Crystal record: Al2NbVO8 (Pmma)

Al2NbVO8 was derived from ScVO4 (I41/amd) by replacing Sc by Al, then making a 2 + 2 superlattice of V and Nb (001) planes.

How was it computed?
Structure relaxed by HSE06 in the program VASP. Relaxed separately: r2SCAN (VASP) and the machine-learned potential PET-MAD-S 1.6.

Computing times, on virtual CPUs of a shared AMD EPYC server
Method | k-points | One run
HSE06 (VASP) | 3×3×2 | 19 min on 16 CPUs
r2SCAN (VASP) | 4×4×3 | 4 min on 4 CPUs
DD-r2SCANH (VASP) | 2×2×2 | 6 min on 16 CPUs
HSE06+BSE (VASP) | 4×4×3 | 15 min on 16 CPUs
PET-MAD-S 1.6 | n/a | under 1 s on 1 CPU
One run is the wall time to compute the 24-atom cell from scratch, at fixed geometry with those k-points, plus any analysis of its bands, orbitals and charges, which differs between methods. One run of DD-r2SCANH (VASP) leaves out the run for its permittivity. Semilocal runs correct the energies, forces and stresses of HSE06 (VASP) for a coarse k-mesh, and a single run's time leaves them out. The time of a method with +BSE in its name includes its semilocal bands and screening, but not the run whose gap it borrows.

The HSE06 k-mesh is coarse, which can put its gap about 0.05 eV off.

Where are the atoms?
data_Al2NbVO8
_symmetry_space_group_name_H-M 'Pmma'
_symmetry_Int_Tables_number 51
_cell_length_a 5.808
_cell_length_b 5.795
_cell_length_c 8.178
_cell_angle_alpha 90
_cell_angle_beta 90
_cell_angle_gamma 90
loop_
_atom_site_label
_atom_site_fract_x
_atom_site_fract_y
_atom_site_fract_z
O1 0.5088 0 0.2444
O2 0.0062 0.5 0.2404
O3 0.25 0.2467 0.4934
O4 0.75 0.2425 0.007
Al1 0.25 0 0.3664
Al2 0.25 0.5 0.1138
Nb1 0.25 0.5 0.6287
V1 0.75 0 0.1247

What is known of its stability?
At 0 K, PET-MAD-S 1.6 finds no imaginary vibration at the zone centre.

What does the calculation predict?
Property | HSE06 | r2SCAN | PET-MAD-S 1.6
Band gap (eV) | 4.63 | 3.31 | n/a
Formation energy (eV/atom) | −2.687 | −2.839 | n/a
Volume per atom (Å³) | 11.47 | 11.55 | 11.55
Bulk modulus (GPa) | n/a | n/a | 192
Harmonic-mean hole mass (m_e) | n/a | 1.59 | n/a

In HSE06 the gap is nearly direct in this ordered cell; the valence edge is mainly O p; the conduction edge is mainly V d. TASK in the program VASP has no result, as it failed a test of convergence. Excitons were added by the Bethe-Salpeter equation (HSE06+BSE, in VASP), on PBEsol bands moved rigidly to the gap of HSE06. A supercell's folded zone can make an indirect gap and its exciton count as direct. In tests, such excitons' binding energies lay up to 35% above those of published calculations. The ions are held still. In a polar crystal their screening weakens the real binding, at times severalfold if it is well under 1 eV. The equation's k-mesh and limited bands can put its refractive index 5% off, or 10% near the absorption edge. HSE06's gap is often 1 to 3 eV too narrow in a wide-gap crystal, and about 1 eV in a thin film, which puts the excitons too low by as much, and an index up to 15% too high. In HSE06+BSE, the lowest direct exciton's binding energy is 1.55 eV, the lowest bright exciton's energy is 3.42 eV and the mean refractive index at 589 nm is 2.11. The binding energy counts from the smallest direct gap, and that exciton is dark or weak.